Relaxed structures: HfTiGa2As2

Films of HfTiGa2As2 with (100) faces were cut to different thicknesses. Each has the bulk's composition, and bare surfaces. Indices refer to the conventional cell of the ordered crystal (C2). The in-plane lattice was held at the bulk's, and all atoms relaxed.

The (100) surface of HfTiGa2As2 (C2), 4.4 Å film, relaxed in PBEsol:
12
Lattice="5.1438 0 0 0 8.6521 0 0 0 15.2214" pbc="T T F"
Ga 4.603 4.37 5.984
As 4.458 8.63 6.141
Ga 1.928 5.93 6.259
As 1.904 2.669 6.614
Ti 1.882 0.023 6.712
Hf 4.469 2.17 7.58
Hf 4.465 6.496 7.641
Ti 1.908 4.349 8.51
As 1.886 6.995 8.608
Ga 1.862 1.604 8.963
As 4.476 4.304 9.08
Ga 4.331 0.044 9.238

The (100) surface of HfTiGa2As2 (C2), 6.7 Å film, relaxed in PBEsol:
18
Lattice="5.1438 0 0 0 8.6521 0 0 0 17.4428" pbc="T T F"
As 3.966 0.596 6.224
Ga 1.287 5.787 6.422
Ga 4.202 3.816 6.451
Ti 1.323 0.039 6.635
Hf 3.85 6.61 6.576
As 1.541 2.766 6.691
Ga 2.527 1.266 8.721
Hf 5.099 2.093 8.721
Ti 2.527 4.341 8.721
As 5.099 5.059 8.721
As 2.527 7.139 8.721
Ga 5.099 7.93 8.721
Ti 3.731 0.039 10.807
As 3.513 2.766 10.752
Hf 1.203 6.61 10.867
Ga 0.852 3.816 10.992
Ga 3.767 5.787 11.021
As 1.087 0.596 11.219

The (100) surface of HfTiGa2As2 (C2), 8.9 Å film, relaxed in PBEsol:
24
Lattice="5.1438 0 0 0 8.6521 0 0 0 19.6642" pbc="T T F"
As 3.859 0.584 6.374
Ga 4.215 3.827 6.374
Ga 1.161 5.835 6.378
As 1.432 2.738 6.478
Hf 3.735 6.593 6.619
Ti 1.245 0.032 6.734
Ti 2.471 4.321 8.446
Hf 5.107 2.152 8.648
Ga 2.555 1.376 8.737
As 5.053 5.046 8.652
As 2.33 7.123 8.705
Ga 4.855 7.959 8.843
Ga 1.462 3.633 10.821
Ga 3.762 5.702 10.927
As 1.263 0.72 11.012
As 3.987 2.797 10.959
Hf 1.21 6.478 11.016
Ti 3.845 8.647 11.218
Ti 5.072 4.358 12.93
Hf 2.582 2.267 13.045
As 4.885 7.064 13.187
Ga 0.012 1.509 13.286
As 2.457 4.91 13.29
Ga 2.102 8.153 13.29
